Relaxed structures: AgInSTe

In AgInSTe, every Ag atom was replaced by Na, K or Au. Each began in the structure of AgInSTe, and the atoms and the lattice relaxed within its symmetry.

AgInSTe (Cc), relaxed in BEEF-vdW (VASP):
{"group": "Cc", "cell": {"a": 8.924, "b": 8.964, "c": 7.474, "beta": 125.04}, "sites": [["Ag", "4a", 0.4982, 0.3454, 0.5005], ["In", "4a", 0.4648, 0.1133, 0.0002], ["S", "4a", 0.3548, 0.1135, 0.248], ["Te", "4a", 0.354, 0.3808, 0.7535]]}

AgInSTe (Cc), relaxed in r2SCAN+SOC (our DFT code):
{"group": "Cc", "cell": {"a": 8.752, "b": 8.78, "c": 7.358, "beta": 125.0}, "sites": [["Ag", "4a", 0.4996, 0.3462, 0.5006], ["In", "4a", 0.464, 0.1131, 0.0004], ["S", "4a", 0.3541, 0.1151, 0.2488], ["Te", "4a", 0.3541, 0.3809, 0.7524]]}

AgInSTe (Cc), relaxed in sX-LDA (VASP):
{"group": "Cc", "cell": {"a": 8.717, "b": 8.732, "c": 7.271, "beta": 125.24}, "sites": [["Ag", "4a", 0.4989, 0.3506, 0.5005], ["In", "4a", 0.4645, 0.1122, 0.0005], ["S", "4a", 0.3563, 0.1151, 0.2495], ["Te", "4a", 0.352, 0.3782, 0.7517]]}

AgInSTe (Cc), relaxed in vdW-DF-C09 (SIESTA):
{"group": "Cc", "cell": {"a": 8.665, "b": 8.761, "c": 7.357, "beta": 125.04}, "sites": [["Ag", "4a", 0.4969, 0.3288, 0.5023], ["In", "4a", 0.4665, 0.1183, 0.9996], ["S", "4a", 0.3463, 0.1108, 0.2413], ["Te", "4a", 0.3619, 0.3913, 0.7591]]}

NaInSTe (Cc), relaxed in HSE06 (our DFT code):
{"group": "Cc", "cell": {"a": 9.6, "b": 9.646, "c": 7.104, "beta": 128.68}, "sites": [["In", "4a", 0.4644, 0.113, 0.9986], ["Na", "4a", 0.0079, 0.1509, 0.001], ["S", "4a", 0.3682, 0.1003, 0.2515], ["Te", "4a", 0.3312, 0.363, 0.7512]]}

NaInSTe (Cc), relaxed in PBEsol (our DFT code):
{"group": "Cc", "cell": {"a": 9.687, "b": 9.784, "c": 6.899, "beta": 130.29}, "sites": [["In", "4a", 0.4646, 0.1133, 0.9982], ["Na", "4a", 0.0075, 0.1509, 0.9985], ["S", "4a", 0.3673, 0.1011, 0.2527], ["Te", "4a", 0.3324, 0.3636, 0.7528]]}

NaInSTe (Cc), relaxed in BEEF-vdW (VASP):
{"group": "Cc", "cell": {"a": 9.642, "b": 9.702, "c": 7.229, "beta": 128.14}, "sites": [["In", "4a", 0.4642, 0.1132, 0.9991], ["Na", "4a", 0.0075, 0.1525, 0.9999], ["S", "4a", 0.3656, 0.1022, 0.2515], ["Te", "4a", 0.3344, 0.3661, 0.7518]]}

NaInSTe (Cc), relaxed in r2SCAN+SOC (our DFT code):
{"group": "Cc", "cell": {"a": 9.672, "b": 9.772, "c": 7.007, "beta": 129.69}, "sites": [["In", "4a", 0.4646, 0.113, 0.9988], ["Na", "4a", 0.0067, 0.1505, 0.9981], ["S", "4a", 0.3677, 0.1008, 0.2526], ["Te", "4a", 0.3327, 0.363, 0.7527]]}

NaInSTe (Cc), relaxed in sX-LDA (VASP):
{"group": "Cc", "cell": {"a": 9.5, "b": 9.564, "c": 6.932, "beta": 129.52}, "sites": [["In", "4a", 0.4647, 0.1133, 0.9987], ["Na", "4a", 0.0065, 0.1501, 0.9999], ["S", "4a", 0.3663, 0.1028, 0.252], ["Te", "4a", 0.3342, 0.3651, 0.7517]]}

KInSTe (Cc), relaxed in PBEsol (our DFT code):
{"group": "Cc", "cell": {"a": 9.487, "b": 10.189, "c": 6.934, "beta": 127.17}, "sites": [["In", "4a", 0.0353, 0.3841, 0.0613], ["K", "4a", 0.4601, 0.3498, 0.9948], ["S", "4a", 0.134, 0.4138, 0.4794], ["Te", "4a", 0.1989, 0.1436, 0.1233]]}

KInSTe (Cc), relaxed in r2SCAN (our DFT code):
{"group": "Cc", "cell": {"a": 9.558, "b": 10.407, "c": 6.95, "beta": 127.27}, "sites": [["In", "4a", 0.0348, 0.3847, 0.0617], ["K", "4a", 0.4661, 0.3514, 0.9933], ["S", "4a", 0.1297, 0.4157, 0.4784], ["Te", "4a", 0.1977, 0.1477, 0.1253]]}

KInSTe (Cc), relaxed in BEEF-vdW (VASP):
{"group": "Cc", "cell": {"a": 9.862, "b": 10.367, "c": 7.137, "beta": 127.72}, "sites": [["In", "4a", 0.0367, 0.384, 0.0625], ["K", "4a", 0.4581, 0.3487, 0.9936], ["S", "4a", 0.1328, 0.4153, 0.4771], ["Te", "4a", 0.2007, 0.1443, 0.1255]]}

KInSTe (Cc), relaxed in r2SCAN+SOC (our DFT code):
{"group": "Cc", "cell": {"a": 9.555, "b": 10.406, "c": 6.95, "beta": 127.25}, "sites": [["In", "4a", 0.0349, 0.3847, 0.0618], ["K", "4a", 0.4659, 0.3513, 0.9932], ["S", "4a", 0.1298, 0.4157, 0.4785], ["Te", "4a", 0.1977, 0.1476, 0.1253]]}

KInSTe (Cc), relaxed in sX-LDA (VASP):
{"group": "Cc", "cell": {"a": 9.358, "b": 10.065, "c": 6.894, "beta": 127.17}, "sites": [["In", "4a", 0.034, 0.3845, 0.061], ["K", "4a", 0.4603, 0.3514, 0.9976], ["S", "4a", 0.1353, 0.4126, 0.4801], ["Te", "4a", 0.1987, 0.1434, 0.1201]]}

AuInSTe (Cc), relaxed in PBEsol (our DFT code) (doubtful: two programs disagree under PBEsol):
{"group": "Cc", "cell": {"a": 9.3, "b": 9.243, "c": 6.801, "beta": 131.1}, "sites": [["Au", "4a", 0.3936, 0.2549, 0.4757], ["In", "4a", 0.0163, 0.3757, 0.5198], ["S", "4a", 0.3542, 0.0828, 0.1979], ["Te", "4a", 0.4077, 0.4069, 0.8088]]}

AuInSTe (Cc), relaxed in r2SCAN (our DFT code) (doubtful: two programs disagree under PBEsol):
{"group": "Cc", "cell": {"a": 9.317, "b": 9.619, "c": 6.886, "beta": 129.69}, "sites": [["Au", "4a", 0.3936, 0.2457, 0.4764], ["In", "4a", 0.0135, 0.3763, 0.517], ["S", "4a", 0.3639, 0.0785, 0.2106], ["Te", "4a", 0.4008, 0.3925, 0.7981]]}

AuInSTe (Cc), relaxed in BEEF-vdW (VASP):
{"group": "Cc", "cell": {"a": 9.413, "b": 9.753, "c": 7.034, "beta": 128.53}, "sites": [["Au", "4a", 0.3926, 0.2449, 0.4732], ["In", "4a", 0.0151, 0.3763, 0.5213], ["S", "4a", 0.3641, 0.0754, 0.2136], ["Te", "4a", 0.3998, 0.3905, 0.794]]}

AuInSTe (Cc), relaxed in r2SCAN+SOC (our DFT code):
{"group": "Cc", "cell": {"a": 9.339, "b": 9.787, "c": 6.782, "beta": 130.25}, "sites": [["Au", "4a", 0.3944, 0.2425, 0.4796], ["In", "4a", 0.0124, 0.3762, 0.5125], ["S", "4a", 0.3631, 0.0792, 0.2085], ["Te", "4a", 0.4019, 0.3914, 0.8016]]}

AuInSTe (Cc), relaxed in sX-LDA (VASP):
{"group": "Cc", "cell": {"a": 9.088, "b": 9.03, "c": 7.005, "beta": 128.93}, "sites": [["Au", "4a", 0.3967, 0.2632, 0.4705], ["In", "4a", 0.0136, 0.3769, 0.5234], ["S", "4a", 0.36, 0.0799, 0.2108], ["Te", "4a", 0.4015, 0.4013, 0.7975]]}

KInSTe (Cc), held on the lattice of AgInSTe, relaxed in HSE06 (our DFT code):
{"group": "Cc", "cell": {"a": 8.791, "b": 8.809, "c": 7.361, "beta": 125.11}, "sites": [["In", "4a", 0.4689, 0.14, 0.9939], ["K", "4a", 0.0407, 0.2566, 0.0657], ["S", "4a", 0.3203, 0.0241, 0.1563], ["Te", "4a", 0.3419, 0.4149, 0.7863]]}

KInSTe (Cc), held on the lattice of AgInSTe, relaxed in PBEsol (our DFT code):
{"group": "Cc", "cell": {"a": 8.632, "b": 8.648, "c": 7.317, "beta": 124.85}, "sites": [["In", "4a", 0.4706, 0.1431, 0.9988], ["K", "4a", 0.0398, 0.2622, 0.0647], ["S", "4a", 0.3131, 0.0188, 0.1522], ["Te", "4a", 0.3481, 0.4219, 0.7864]]}

KInSTe (Cc), held on the lattice of AgInSTe, relaxed in r2SCAN (our DFT code):
{"group": "Cc", "cell": {"a": 8.754, "b": 8.781, "c": 7.361, "beta": 125.01}, "sites": [["In", "4a", 0.4685, 0.1417, 0.9945], ["K", "4a", 0.0417, 0.2593, 0.0668], ["S", "4a", 0.3188, 0.0232, 0.1558], ["Te", "4a", 0.3427, 0.4172, 0.785]]}

KInSTe (Cc), held on the lattice of AgInSTe, relaxed in BEEF-vdW (VASP):
{"group": "Cc", "cell": {"a": 8.925, "b": 8.964, "c": 7.474, "beta": 125.03}, "sites": [["In", "4a", 0.468, 0.1409, 0.9952], ["K", "4a", 0.0423, 0.2582, 0.0665], ["S", "4a", 0.319, 0.0245, 0.1567], ["Te", "4a", 0.3424, 0.4155, 0.7838]]}

KInSTe (Cc), held on the lattice of AgInSTe, relaxed in r2SCAN+SOC (our DFT code):
{"group": "Cc", "cell": {"a": 8.752, "b": 8.781, "c": 7.359, "beta": 125.01}, "sites": [["In", "4a", 0.4685, 0.1417, 0.9946], ["K", "4a", 0.0417, 0.2594, 0.0668], ["S", "4a", 0.3187, 0.0231, 0.1558], ["Te", "4a", 0.3428, 0.4175, 0.785]]}

KInSTe (Cc), held on the lattice of AgInSTe, relaxed in sX-LDA (VASP):
{"group": "Cc", "cell": {"a": 8.717, "b": 8.733, "c": 7.271, "beta": 125.24}, "sites": [["In", "4a", 0.4698, 0.1412, 0.9957], ["K", "4a", 0.0404, 0.2582, 0.0664], ["S", "4a", 0.3172, 0.0236, 0.1543], ["Te", "4a", 0.3443, 0.4172, 0.7857]]}
